Relaxed structures: Ni2MnIn

The Mn and In atoms of Ni2MnIn were arranged in different patterns on the sites that they share. All patterns used one cell of 16 atoms with 8 of these sites, and the atoms and the lattice relaxed.

Ni2MnIn (P4/mmm), spin-polarized, relaxed in PBE (VASP):
{"group": "P4/mmm", "cell": {"a": 3.064, "c": 5.965}, "sites": [["In", "1a", 0, 0, 0], ["Mn", "1b", 0, 0, 0.5], ["Ni", "2h", 0.5, 0.5, 0.2773]]}
